Relaxed structures: YCuBi2

Films of YCuBi2 with (100) faces were cut to different thicknesses. Each has the bulk's composition, and bare surfaces. Indices refer to the conventional cell of the ordered crystal (P4/nmm). The in-plane lattice was held at the bulk's, and all atoms relaxed.

YCuBi2 (P4/nmm), relaxed in r2SCAN+D3(BJ):
{"group": "P4/nmm", "origin": 2, "cell": {"a": 4.48, "c": 9.612}, "sites": [["Bi", "2b", 0.25, 0.75, 0.5], ["Bi", "2c", 0.25, 0.25, 0.1629], ["Cu", "2a", 0.25, 0.75, 0], ["Y", "2c", 0.25, 0.25, 0.7621]]}

The (100) surface of YCuBi2 (P4/nmm), 4.5 Å film, relaxed in r2SCAN:
8
Lattice="4.508 0 0 0 9.7123 0 0 0 15.2439" pbc="T T F"
Bi 2.254 9.686 5.728
Bi 0 4.335 6.668
Cu 0 1.07 6.861
Y 0 7.757 6.919
Y 2.254 1.956 8.325
Cu 2.254 8.642 8.383
Bi 2.254 5.377 8.576
Bi 0 0.027 9.516

The (100) surface of YCuBi2 (P4/nmm), 4.5 Å film, relaxed in PBEsol:
8
Lattice="4.4878 0 0 0 9.4431 0 0 0 15.2439" pbc="T T F"
Bi 2.244 0.069 5.773
Bi 0 4.147 6.688
Y 0 7.549 6.841
Cu 0 1.182 6.897
Cu 2.244 8.261 8.347
Y 2.244 1.894 8.403
Bi 2.244 5.296 8.556
Bi 0 9.374 9.471

The (100) surface of YCuBi2 (P4/nmm), 4.5 Å film, relaxed in r2SCAN+D3(BJ):
8
Lattice="4.4801 0 0 0 9.6103 0 0 0 15.2439" pbc="T T F"
Bi 2.24 0.025 5.731
Bi 0 4.258 6.671
Cu 0 1.126 6.877
Y 0 7.681 6.869
Y 2.24 1.93 8.375
Cu 2.24 8.484 8.367
Bi 2.24 5.352 8.573
Bi 0 9.586 9.513

The (100) surface of YCuBi2 (P4/nmm), 6.7 Å film, relaxed in r2SCAN:
12
Lattice="4.508 0 0 0 9.7123 0 0 0 17.4878" pbc="T T F"
Bi 2.254 8.614 6.182
Bi 0 4.697 6.335
Y 2.254 2.285 6.674
Cu 0 9.524 7.185
Bi 0 1.931 8.744
Bi 2.254 4.769 8.744
Y 0 7.15 8.744
Cu 2.254 9.416 8.744
Cu 0 9.524 10.303
Y 2.254 2.285 10.813
Bi 0 4.697 11.152
Bi 2.254 8.614 11.306

The (100) surface of YCuBi2 (P4/nmm), 6.7 Å film, relaxed in PBEsol:
12
Lattice="4.4878 0 0 0 9.4431 0 0 0 17.4878" pbc="T T F"
Bi 2.244 8.18 6.272
Bi 0 4.602 6.388
Y 2.244 2.147 6.671
Cu 0 9.364 6.953
Bi 0 1.874 8.744
Bi 2.244 4.667 8.744
Y 0 7.071 8.744
Cu 2.244 9.273 8.744
Cu 0 9.364 10.535
Y 2.244 2.147 10.816
Bi 0 4.602 11.1
Bi 2.244 8.18 11.216

The (100) surface of YCuBi2 (P4/nmm), 6.7 Å film, relaxed in r2SCAN+D3(BJ):
12
Lattice="4.4801 0 0 0 9.6103 0 0 0 17.4878" pbc="T T F"
Bi 2.24 8.46 6.195
Bi 0 4.668 6.336
Y 2.24 2.247 6.663
Cu 0 9.452 7.114
Bi 0 1.895 8.744
Bi 2.24 4.725 8.744
Y 0 7.106 8.744
Cu 2.24 9.353 8.744
Cu 0 9.452 10.374
Y 2.24 2.247 10.825
Bi 0 4.668 11.152
Bi 2.24 8.46 11.293

The (100) surface of YCuBi2 (P4/nmm), 9.0 Å film, relaxed in r2SCAN+D3(BJ):
16
Lattice="4.4801 0 0 0 9.6103 0 0 0 19.7317" pbc="T T F"
Bi 2.24 8.61 6.094
Bi 0 4.763 6.316
Y 2.24 2.233 6.832
Cu 0 0.067 6.979
Y 0 7.301 8.511
Bi 2.24 4.811 8.566
Cu 2.24 9.567 8.667
Bi 0 1.733 9.022
Bi 2.24 7.878 10.71
Cu 0 0.043 11.064
Y 2.24 2.31 11.22
Bi 0 4.799 11.166
Cu 2.24 9.544 12.752
Y 0 7.377 12.9
Bi 2.24 4.847 13.415
Bi 0 1.001 13.637
